MgScAg2 (P4/mmm)

MgScAg2 was built from MgYAu2 (P63/mmc) by relaxing it anew from a structure of space group P4/mmm, then replacing Au by Ag, then replacing Y by Sc.

Method
The geometry is from r2SCAN (500 eV cutoff) under symmetry constraints. Values from the hybrid HSE06, PBEsol and the machine-learned potential PET-OMat-S follow a separate relaxation.

Computing times, on virtual CPUs of a shared AMD EPYC server
Method | k-points | One run
r2SCAN | 12×12×6 | 43 s on 1 CPU
PBEsol | 12×12×6 | 21 s on 1 CPU
r2SCAN+SOC | 12×12×6 | 66 s on 1 CPU
HSE06 | 10×10×5 | 50 s on 4 CPUs
PET-OMat-S | n/a | under 1 s on 1 CPU
One run is the wall time to compute the 4-atom cell from scratch, at fixed geometry with those k-points, plus any analysis of its bands, orbitals and charges, which differs between methods.

The Fermi velocity is from interpolated bands, which at times puts it 10 to 20% too low. HSE06 tends to make a metal's bands too wide and its moments too large, so a GGA is often nearer to measurement. The density of states is a broadened average over interpolated bands, and can be 20% or more from the value at the Fermi level itself.

Properties
Property | r2SCAN | HSE06 | PBEsol | PET-OMat-S
Formation energy (eV/atom) | −0.249 | −0.258 | −0.281 | −0.271
Volume per atom (Å³) | 19.09 | 19.41 | 18.63 | 19.59
Bulk modulus (GPa) | 76 | n/a | 78 | 66
Density of states at E_F (states/eV per atom) | 0.54 | 0.47 | 0.58 | n/a
Shear modulus (GPa) | 31 | n/a | 31 | 25
Debye temperature from elasticity (K) | 278 | n/a | 276 | 254
Mean Fermi velocity (10⁵ m/s) | 6.1 | 6.6 | 5.7 | n/a

It has no band gap in r2SCAN. It has none in HSE06 either.

Stability
At 0 K, PET-OMat-S finds no imaginary vibration in a supercell of 16 atoms.

Structure
data_MgScAg2
_symmetry_space_group_name_H-M 'P4/mmm'
_symmetry_Int_Tables_number 123
_cell_length_a 3.359
_cell_length_b 3.359
_cell_length_c 6.767
_cell_angle_alpha 90
_cell_angle_beta 90
_cell_angle_gamma 90
loop_
_atom_site_label
_atom_site_fract_x
_atom_site_fract_y
_atom_site_fract_z
Mg1 0 0 0.5
Sc1 0 0 0
Ag1 0.5 0.5 0.2536